Computed properties of LaScCo4Ni2C2 (I4/mmm)

This crystal was modelled from ScCo2NiC (P4/mmm) by replacing 50% of the Sc by La in an ordered pattern.

Our DFT code relaxed the cell in r2SCAN, with our DFT code's soft PAW datasets, plane waves to 500 eV, Gaussian smearing of 0.1 eV. A copy was also relaxed with the hybrid HSE06 (our DFT code) and PBEsol (our DFT code).

Computing times, on virtual CPUs of a shared AMD EPYC server
Method | k-points | One run
r2SCAN (our DFT code) | 8×8×8 | 61 s on 1 CPU
PBEsol (our DFT code) | 8×8×8 | 36 s on 1 CPU
MS-PBEl (VASP) | 8×8×8 | not given
r2SCAN+rVV10 (our DFT code) | 8×8×8 | 41 s on 1 CPU
HSE06 (our DFT code) | 8×8×8 | 42 s on 12 CPUs
RPA@r2SCAN (VASP) | n/a | not given
One run is the wall time to compute the 10-atom cell from scratch, at fixed geometry with those k-points, plus any analysis of its bands, orbitals and charges, which differs between methods. The RPA's time for a cell covers about twenty starts of its program, on the primitive cell and several k-meshes, which count as one run.

The properties listed below are for a state with no moment on Co or Ni. The formation energy's elemental references include diamond-cubic C. HSE06 tends to make a metal's bands too wide and its moments too large, so a GGA is often nearer to measurement. The density of states is a broadened average over interpolated bands, and can be 20% or more from the value at the Fermi level itself.

Tetragonal, I4/mmm (No. 139), with a = 5.436 Å, c = 8.028 Å
C 4d (0, 1/2, 1/4)
La 2a (0, 0, 0)
Sc 2b (0, 0, 1/2)
Co 8f (1/4, 1/4, 1/4)
Ni 4c (0, 1/2, 0)

Formation energy (eV/atom): r2SCAN gives −0.012, HSE06 gives 0.096, PBEsol gives −0.154
Volume per atom (Å³): r2SCAN gives 11.86, HSE06 gives 11.76, PBEsol gives 11.63
Bulk modulus (GPa): PBEsol gives 200
Density of states within 0.4 eV of E_F (states/eV per atom): r2SCAN gives 0.63, HSE06 gives 0.25, PBEsol gives 0.70
Shear modulus (GPa): PBEsol gives 33

It has no band gap in r2SCAN. It has none in HSE06 either. r2SCAN in the program GPAW has no result, as it didn't converge within the allowed steps. LDA in the program GPAW has no result, as it didn't converge within the allowed steps.

At 0 K, r2SCAN finds it unstable, with imaginary vibration at the zone centre (down to 40i cm⁻¹). The RPA's numerical error is about 5 meV per atom in a crystal with a clear gap and 15 in one without, or at times three times that, so it doesn't resolve smaller differences. Its formation energies count from magnetic elements whose own energies can be 0.1 to 0.2 eV per atom off. In RPA@r2SCAN (VASP), at the r2SCAN geometry, this crystal's formation energy from the elements is −0.017 eV/atom.